Relaxed structures: BeGeP2

In BeGeP2, one Be atom in 8 was replaced by Li, B or Al. All runs used one cell of 32 atoms, in which the atoms and the lattice relaxed.

Li substituting for Be in BeGeP2 (I-42d), 1 in 8, spin-polarized, relaxed in PBEsol (GPAW):
{"group": "I-4", "cell": {"a": 7.331, "c": 21.018}, "sites": [["Be", "2b", 0, 0, 0.5], ["Be", "2c", 0, 0.5, 0.25], ["Be", "2d", 0, 0.5, 0.75], ["Be", "8g", 0.2442, 0.2473, 0.3736], ["Ge", "4e", 0, 0, 0.2469], ["Ge", "4f", 0, 0.5, 0.5015], ["Ge", "8g", 0.2459, 0.2485, 0.6257], ["Li", "2a", 0, 0, 0], ["P", "8g", 0.0129, 0.7331, 0.1866], ["P", "8g", 0.0132, 0.2358, 0.4383], ["P", "8g", 0.0151, 0.7403, 0.6898], ["P", "8g", 0.0166, 0.2472, 0.9318]]}

B substituting for Be in BeGeP2 (I-42d), 1 in 8, spin-polarized, relaxed in PBEsol (GPAW):
{"group": "I-4", "cell": {"a": 7.321, "c": 20.399}, "sites": [["B", "2a", 0, 0, 0], ["Be", "2b", 0, 0, 0.5], ["Be", "2c", 0, 0.5, 0.25], ["Be", "2d", 0, 0.5, 0.75], ["Be", "8g", 0.2438, 0.7526, 0.1236], ["Ge", "4e", 0, 0, 0.2544], ["Ge", "4f", 0, 0.5, 0.0001], ["Ge", "8g", 0.2435, 0.2483, 0.1238], ["P", "8g", 0.0146, 0.7283, 0.6841], ["P", "8g", 0.0153, 0.2358, 0.4372], ["P", "8g", 0.0158, 0.219, 0.9415], ["P", "8g", 0.0159, 0.7373, 0.1893]]}

Al substituting for Be in BeGeP2 (I-42d), 1 in 8, relaxed in PBEsol (GPAW):
{"group": "I-4", "cell": {"a": 7.379, "c": 20.816}, "sites": [["Al", "2a", 0, 0, 0], ["Be", "2b", 0, 0, 0.5], ["Be", "2c", 0, 0.5, 0.25], ["Be", "2d", 0, 0.5, 0.75], ["Be", "8g", 0.2443, 0.248, 0.3733], ["Ge", "4e", 0, 0, 0.2481], ["Ge", "4f", 0, 0.5, 0.002], ["Ge", "8g", 0.2438, 0.7524, 0.3729], ["P", "8g", 0.0148, 0.2519, 0.9323], ["P", "8g", 0.0151, 0.7338, 0.1873], ["P", "8g", 0.0153, 0.2329, 0.4376], ["P", "8g", 0.0156, 0.7379, 0.6893]]}
